ScHfZnGa (P4mm)

This crystal was modelled from ScHfZnIn (P4mm) by replacing In by Ga.

Method
We optimised the atoms and lattice with plane-wave r2SCAN in our DFT code, keeping the symmetry. For comparison we relaxed it with PBEsol (our DFT code).

Computing times, on virtual CPUs of a shared AMD EPYC server
Method | k-points | One run
r2SCAN (our DFT code) | 12×12×5 | 52 s on 1 CPU
PBEsol (our DFT code) | 12×12×5 | 31 s on 1 CPU
r2SCAN+rVV10 (VASP) | 12×12×5 | not given
MS0 (VASP) | 12×12×5 | not given
HSE06 (our DFT code) | 10×10×4 | 1.7 min on 2 CPUs
HISS (our DFT code) | 10×10×4 | 88 s on 2 CPUs
One run is the wall time to compute the 4-atom cell from scratch, at fixed geometry with those k-points, plus any analysis of its bands, orbitals and charges, which differs between methods.

The cell's proportions changed by 23% as it relaxed. The plasma energy is the unscreened one, from the bands' slopes on the Fermi surface, which was sampled on a fine grid of its own, and not on the k-mesh. It is not the plasmon's energy, which is shifted by transitions between bands. Among metals that have been measured, Drude fits to optical data mostly come within 10% of such values for simple and noble metals. They are up to about 40% lower for transition metals and their compounds, and lower still for strongly correlated ones. The mean over directions is a root mean square. Spin-orbit coupling can matter with Hf: in tests on metals with 5d elements, it lowered the plasma energy by 5% typically and 17% at most. The resistivity is only the part that phonons cause in a perfect, ordered crystal, by the Boltzmann equation with harmonic phonons and no thermal expansion. In tests, half of 74 compounds measured 1.1 to 2 times r2SCAN's value, or 1.2 to 2.1 times PBEsol's, in part from their defects. A quarter measured more, carbides often several times as much, and a few about a third less than was computed. Spin-orbit coupling is left out, and can matter with Hf: in tests with Ta, W, Re, Ir and Pt, leaving it out put the resistivity 4 to 36% low. The mean over directions is the inverse of the mean conductivity, and is near a polycrystal's value.

Properties
Property | Method and value
Formation energy (eV/atom) | r2SCAN gives −0.438, PBEsol gives −0.425
Volume per atom (Å³) | r2SCAN gives 18.05, PBEsol gives 17.63
Resistivity from phonons at 300 K (mean over directions), in μΩ cm | r2SCAN gives 35.1, PBEsol gives 34.7
Drude plasma energy (mean over directions), in eV | r2SCAN gives 2.24, PBEsol gives 2.18

It has no band gap in r2SCAN, and the states at the Fermi level are mainly Sc d and Hf d. It has none in HSE06 or HISS either.

Stability
At 0 K, r2SCAN finds no imaginary vibration in a supercell of 128 atoms.

Structure
The crystal is tetragonal (P4mm). Its primitive cell in extended XYZ format, in Å:
4
Lattice="3.2862 0 0 0 3.2862 0 0 0 6.6869" pbc="T T T"
Sc 0 0 6.572
Zn 1.643 1.643 1.533
Ga 1.643 1.643 4.89
Hf 0 0 3.185